Relaxed structures: HfSi

In HfSi, one Hf atom in 16 was replaced by Zr, Nb or Ta. All runs used one cell of 32 atoms, in which the atoms and the lattice relaxed.

Zr substituting for Hf in HfSi (Pnma), 1 in 16, relaxed in r2SCAN:
32
Lattice="-6.8766 0 -5.2337 6.874 0 -5.2303 -0.0013 -7.5474 -5.232" pbc="T T T"
Si 0.291 -6.604 -12.35
Si -3.147 -6.604 -11.196
Si 3.726 -6.604 -11.179
Hf -1.21 -4.714 -11.125
Hf -5.671 -6.604 -9.807
Hf 1.204 -6.604 -9.804
Hf 1.203 -2.83 -9.807
Si -3.74 -4.711 -9.743
Si 3.139 -4.717 -9.733
Si -0.292 -4.712 -8.575
Si 6.578 -4.718 -8.574
Si -0.297 -0.943 -8.576
Zr -2.233 -6.604 -8.507
Hf 4.642 -6.604 -8.504
Hf -2.232 -2.83 -8.509
Hf 4.643 -2.83 -8.507
Hf -4.65 -4.716 -7.188
Hf 2.231 -4.715 -7.19
Hf -4.645 -0.945 -7.192
Hf 2.225 -0.945 -7.187
Si 0.298 -6.604 -7.119
Si -6.581 -2.83 -7.123
Si 0.294 -2.83 -7.121
Si -3.144 -2.833 -5.963
Si 3.732 -2.828 -5.961
Hf -1.206 -4.716 -5.887
Hf -1.208 -0.946 -5.893
Hf 5.669 -0.944 -5.886
Hf 1.205 -2.83 -4.575
Si -3.739 -0.95 -4.511
Si 3.14 -0.944 -4.501
Si -0.29 -0.948 -3.343

Zr substituting for Hf in HfSi (Pnma), 1 in 16, relaxed in PBE:
32
Lattice="-6.9072 0 -5.2551 6.9052 0 -5.2524 -0.001 -7.5874 -5.2538" pbc="T T T"
Si 0.295 -6.639 -12.396
Si -3.158 -6.639 -11.246
Si 3.747 -6.639 -11.235
Hf -1.215 -4.74 -11.173
Hf -5.695 -6.639 -9.845
Hf 1.21 -6.639 -9.843
Si -3.757 -4.737 -9.776
Si 3.152 -4.742 -9.769
Hf 1.21 -2.845 -9.846
Si -0.296 -4.738 -8.616
Si 6.606 -4.742 -8.615
Si -0.3 -0.948 -8.617
Zr -2.242 -6.639 -8.544
Hf 4.665 -6.639 -8.541
Hf -2.242 -2.846 -8.545
Hf 4.665 -2.845 -8.544
Hf -4.671 -4.741 -7.217
Hf 2.24 -4.741 -7.218
Hf -4.666 -0.95 -7.219
Hf 2.236 -0.95 -7.215
Si 0.3 -6.639 -7.144
Si -6.609 -2.845 -7.146
Si 0.298 -2.846 -7.145
Si -3.156 -2.847 -5.992
Si 3.75 -2.843 -5.991
Hf -1.212 -4.741 -5.914
Hf -1.214 -0.951 -5.919
Hf 5.694 -0.949 -5.913
Hf 1.211 -2.845 -4.593
Si -3.756 -0.953 -4.523
Si 3.153 -0.948 -4.515
Si -0.295 -0.952 -3.363

Nb substituting for Hf in HfSi (Pnma), 1 in 16, relaxed in r2SCAN:
32
Lattice="-6.8475 0 -5.2112 6.8565 0 -5.2231 0.0045 -7.5235 -5.2171" pbc="T T T"
Si 0.308 -6.583 -12.322
Si 3.745 -6.583 -11.193
Si -3.111 -6.583 -11.139
Hf -1.191 -4.702 -11.089
Hf -5.642 -6.583 -9.773
Hf 1.204 -6.583 -9.787
Hf 1.212 -2.823 -9.777
Si -3.696 -4.714 -9.7
Si 3.139 -4.707 -9.715
Si -0.309 -4.717 -8.551
Si 6.564 -4.698 -8.555
Nb -2.214 -6.583 -8.485
Hf 4.639 -6.583 -8.485
Hf -2.22 -2.821 -8.474
Hf 4.632 -2.822 -8.48
Si -0.288 -0.944 -8.549
Hf -4.617 -4.704 -7.17
Hf 2.229 -4.713 -7.166
Hf -4.623 -0.929 -7.16
Hf 2.235 -0.939 -7.176
Si 0.285 -6.583 -7.107
Si -6.551 -2.814 -7.095
Si 0.301 -2.829 -7.101
Hf -1.2 -4.703 -5.872
Si -3.126 -2.818 -5.935
Si 3.726 -2.824 -5.941
Hf -1.195 -0.941 -5.872
Hf 5.652 -0.939 -5.878
Hf 1.207 -2.82 -4.56
Si -3.701 -0.929 -4.482
Si 3.135 -0.936 -4.498
Si -0.313 -0.926 -3.333

Nb substituting for Hf in HfSi (Pnma), 1 in 16, relaxed in PBE:
32
Lattice="-6.8801 0 -5.2335 6.8896 0 -5.246 0.0047 -7.5635 -5.2398" pbc="T T T"
Si 0.311 -6.618 -12.371
Si 3.766 -6.618 -11.251
Si -3.124 -6.618 -11.192
Hf -1.196 -4.727 -11.139
Hf -5.668 -6.618 -9.814
Hf 1.21 -6.618 -9.829
Si 3.153 -4.732 -9.752
Hf 1.219 -2.838 -9.818
Si -3.714 -4.741 -9.735
Si -0.312 -4.743 -8.593
Si 6.594 -4.723 -8.597
Si -0.291 -0.95 -8.591
Nb -2.223 -6.618 -8.523
Hf 4.662 -6.618 -8.523
Hf -2.23 -2.837 -8.512
Hf 4.655 -2.836 -8.518
Hf -4.64 -4.729 -7.2
Hf 2.24 -4.739 -7.196
Hf -4.645 -0.934 -7.19
Hf 2.245 -0.944 -7.206
Si 0.288 -6.618 -7.134
Si -6.58 -2.828 -7.12
Si 0.304 -2.845 -7.126
Si -3.14 -2.833 -5.965
Si 3.745 -2.84 -5.971
Hf -1.206 -4.728 -5.899
Hf -1.2 -0.946 -5.899
Hf 5.679 -0.944 -5.905
Hf 1.214 -2.835 -4.578
Si -3.719 -0.932 -4.495
Si 3.148 -0.94 -4.513
Si -0.317 -0.93 -3.353

Ta substituting for Hf in HfSi (Pnma), 1 in 16, relaxed in r2SCAN:
32
Lattice="-6.8396 0 -5.2069 6.8499 0 -5.2203 0.0051 -7.5252 -5.2136" pbc="T T T"
Si 0.31 -6.585 -12.314
Si 3.743 -6.585 -11.189
Si -3.108 -6.585 -11.131
Hf -1.189 -4.706 -11.079
Hf -5.635 -6.585 -9.765
Hf 1.204 -6.585 -9.781
Hf 1.212 -2.824 -9.768
Si -3.691 -4.717 -9.691
Si 3.137 -4.708 -9.711
Ta -2.212 -6.585 -8.477
Hf 4.635 -6.585 -8.481
Si -0.309 -4.72 -8.545
Si 6.558 -4.699 -8.55
Hf -2.217 -2.821 -8.468
Hf 4.628 -2.823 -8.475
Si -0.287 -0.945 -8.543
Hf -4.606 -4.707 -7.167
Hf 2.227 -4.714 -7.161
Hf -4.618 -0.93 -7.155
Hf 2.239 -0.937 -7.174
Si 0.286 -6.585 -7.102
Si -6.544 -2.816 -7.088
Si 0.301 -2.828 -7.095
Hf -1.199 -4.706 -5.872
Si -3.122 -2.818 -5.929
Si 3.723 -2.826 -5.936
Hf -1.194 -0.938 -5.865
Hf 5.645 -0.938 -5.879
Hf 1.207 -2.82 -4.555
Si -3.696 -0.927 -4.477
Si 3.132 -0.936 -4.497
Si -0.314 -0.924 -3.332

Ta substituting for Hf in HfSi (Pnma), 1 in 16, relaxed in PBE:
32
Lattice="-6.8732 0 -5.2301 6.8835 0 -5.2437 0.0052 -7.5665 -5.2369" pbc="T T T"
Si 0.313 -6.621 -12.365
Si -3.122 -6.621 -11.186
Si 3.763 -6.621 -11.245
Hf -1.195 -4.732 -11.13
Hf -5.662 -6.621 -9.807
Hf 1.211 -6.621 -9.823
Hf 1.218 -2.839 -9.81
Si -3.711 -4.744 -9.729
Si 3.151 -4.733 -9.748
Si -0.312 -4.746 -8.589
Si 6.588 -4.725 -8.593
Si -0.29 -0.95 -8.587
Ta -2.222 -6.621 -8.517
Hf 4.658 -6.621 -8.52
Hf -2.227 -2.837 -8.507
Hf 4.651 -2.838 -8.514
Hf -4.63 -4.733 -7.197
Hf 2.238 -4.74 -7.192
Hf -4.641 -0.935 -7.185
Hf 2.248 -0.942 -7.204
Si 0.29 -6.621 -7.129
Si -6.574 -2.831 -7.114
Si 0.304 -2.843 -7.121
Si -3.135 -2.834 -5.961
Si 3.743 -2.841 -5.968
Hf -1.206 -4.732 -5.899
Hf -1.2 -0.943 -5.893
Hf 5.673 -0.943 -5.906
Hf 1.213 -2.836 -4.573
Si -3.716 -0.931 -4.492
Si 3.146 -0.942 -4.512
Si -0.317 -0.929 -3.352
